Relaxed structures: InGaZnO4

In InGaZnO4, one In atom in 4 was replaced by Sc, Rh or Re. All runs used one cell of 28 atoms, in which the atoms and the lattice relaxed.

InGaZnO4 (R3m), relaxed in vdW-DF3-opt1 (Quantum ESPRESSO):
{"group": "R3m", "cell": {"a": 3.317, "c": 25.833}, "sites": [["Ga", "3a", 0, 0, 0.5687], ["In", "3a", 0, 0, 0.7846], ["O", "3a", 0, 0, 0.0769], ["O", "3a", 0, 0, 0.4927], ["O", "3a", 0, 0, 0.6453], ["O", "3a", 0, 0, 0.9025], ["Zn", "3a", 0, 0, 0.0006]]}

Sc substituting for In in InGaZnO4 (R3m), 1 in 4, relaxed in r2SCAN (VASP):
{"group": "R3m", "cell": {"a": 6.621, "c": 25.76}, "sites": [["Ga", "3a", 0, 0, 0.4314], ["Ga", "9b", 0.0002, 0.5001, 0.4315], ["In", "9b", 0.1668, 0.3336, 0.5486], ["O", "3a", 0, 0, 0.0971], ["O", "3a", 0, 0, 0.3551], ["O", "3a", 0, 0, 0.5076], ["O", "3a", 0, 0, 0.9231], ["O", "9b", 0.0001, 0.5, 0.098], ["O", "9b", 0.001, 0.5005, 0.3548], ["O", "9b", 0.0078, 0.5039, 0.9226], ["O", "9b", 0.1694, 0.3388, 0.8407], ["Sc", "3a", 0, 0, 0.2149], ["Zn", "3a", 0, 0, 0], ["Zn", "9b", 0.0005, 0.5003, 0.999]]}

Sc substituting for In in InGaZnO4 (R3m), 1 in 4, relaxed in PBEsol (VASP):
{"group": "R3m", "cell": {"a": 6.616, "c": 25.74}, "sites": [["Ga", "3a", 0, 0, 0.5687], ["Ga", "9b", 0.1668, 0.3335, 0.9018], ["In", "9b", 0.0003, 0.5001, 0.7847], ["O", "3a", 0, 0, 0.0769], ["O", "3a", 0, 0, 0.4923], ["O", "3a", 0, 0, 0.645], ["O", "3a", 0, 0, 0.903], ["O", "9b", 0.0067, 0.5034, 0.4926], ["O", "9b", 0.1667, 0.3334, 0.2353], ["O", "9b", 0.1672, 0.3345, 0.9787], ["O", "9b", 0.1711, 0.3422, 0.4108], ["Sc", "3a", 0, 0, 0.7849], ["Zn", "3a", 0, 0, 0.0001], ["Zn", "9b", 0.1669, 0.3337, 0.3345]]}

Rh substituting for In in InGaZnO4 (R3m), 1 in 4, relaxed in r2SCAN (VASP):
{"group": "R3m", "cell": {"a": 6.592, "c": 25.696}, "sites": [["Ga", "3a", 0, 0, 0.5675], ["Ga", "9b", 0.0019, 0.5009, 0.5685], ["In", "9b", 0.0008, 0.5004, 0.785], ["O", "3a", 0, 0, 0.0769], ["O", "3a", 0, 0, 0.4921], ["O", "3a", 0, 0, 0.6433], ["O", "3a", 0, 0, 0.9065], ["O", "9b", 0.0026, 0.5013, 0.9002], ["O", "9b", 0.0175, 0.5088, 0.4918], ["O", "9b", 0.169, 0.338, 0.9791], ["O", "9b", 0.1739, 0.3478, 0.4116], ["Rh", "3a", 0, 0, 0.7848], ["Zn", "3a", 0, 0, 0.9999], ["Zn", "9b", 0.1687, 0.3373, 0.3353]]}

Rh substituting for In in InGaZnO4 (R3m), 1 in 4, relaxed in PBEsol (VASP):
{"group": "R3m", "cell": {"a": 6.592, "c": 25.626}, "sites": [["Ga", "3a", 0, 0, 0.4326], ["Ga", "9b", 0.1677, 0.3354, 0.7649], ["In", "9b", 0.1672, 0.3343, 0.5483], ["O", "3a", 0, 0, 0.0928], ["O", "3a", 0, 0, 0.3568], ["O", "3a", 0, 0, 0.5081], ["O", "3a", 0, 0, 0.9231], ["O", "9b", 0.0053, 0.5027, 0.354], ["O", "9b", 0.0179, 0.509, 0.9214], ["O", "9b", 0.1683, 0.3365, 0.4336], ["O", "9b", 0.1773, 0.3547, 0.8419], ["Rh", "3a", 0, 0, 0.2152], ["Zn", "3a", 0, 0, 0.0001], ["Zn", "9b", 0.0042, 0.5021, 0.9978]]}

Rh substituting for In in InGaZnO4 (R3m), 1 in 4, relaxed in vdW-DF3-opt1 (Quantum ESPRESSO):
{"group": "R3m", "cell": {"a": 6.595, "c": 25.676}, "sites": [["Ga", "3a", 0, 0, 0.5674], ["Ga", "9b", 0.002, 0.501, 0.5684], ["In", "9b", 0.0008, 0.5004, 0.785], ["O", "3a", 0, 0, 0.0771], ["O", "3a", 0, 0, 0.4918], ["O", "3a", 0, 0, 0.6434], ["O", "3a", 0, 0, 0.9069], ["O", "9b", 0.0029, 0.5015, 0.8998], ["O", "9b", 0.0194, 0.5097, 0.4914], ["O", "9b", 0.1691, 0.3383, 0.9794], ["O", "9b", 0.1746, 0.3491, 0.4119], ["Rh", "3a", 0, 0, 0.7847], ["Zn", "3a", 0, 0, 0.0002], ["Zn", "9b", 0.1686, 0.3372, 0.3356]]}

Re substituting for In in InGaZnO4 (R3m), 1 in 4, spin-polarized, relaxed in r2SCAN (VASP):
{"group": "R3m", "cell": {"a": 6.644, "c": 25.771}, "sites": [["Ga", "3a", 0, 0, 0.4327], ["Ga", "9b", 0.1675, 0.335, 0.7639], ["In", "9b", 0.1672, 0.3344, 0.5482], ["O", "3a", 0, 0, 0.0931], ["O", "3a", 0, 0, 0.3568], ["O", "3a", 0, 0, 0.5087], ["O", "3a", 0, 0, 0.9222], ["O", "9b", 0.0047, 0.5023, 0.3535], ["O", "9b", 0.0196, 0.5098, 0.9218], ["O", "9b", 0.1685, 0.337, 0.4337], ["O", "9b", 0.178, 0.3561, 0.8417], ["Re", "3a", 0, 0, 0.2156], ["Zn", "3a", 0, 0, 0.9998], ["Zn", "9b", 0.0039, 0.5019, 0.999]]}

Re substituting for In in InGaZnO4 (R3m), 1 in 4, spin-polarized, relaxed in PBEsol (VASP):
{"group": "R3m", "cell": {"a": 6.643, "c": 25.71}, "sites": [["Ga", "3a", 0, 0, 0.4328], ["Ga", "9b", 0.1675, 0.3349, 0.7638], ["In", "9b", 0.1673, 0.3346, 0.5483], ["O", "3a", 0, 0, 0.0925], ["O", "3a", 0, 0, 0.3569], ["O", "3a", 0, 0, 0.5088], ["O", "3a", 0, 0, 0.9224], ["O", "9b", 0.0052, 0.5026, 0.3533], ["O", "9b", 0.0224, 0.5112, 0.9217], ["O", "9b", 0.1686, 0.3373, 0.434], ["O", "9b", 0.1793, 0.3587, 0.8419], ["Re", "3a", 0, 0, 0.2156], ["Zn", "3a", 0, 0, 0.9999], ["Zn", "9b", 0.0041, 0.502, 0.9989]]}
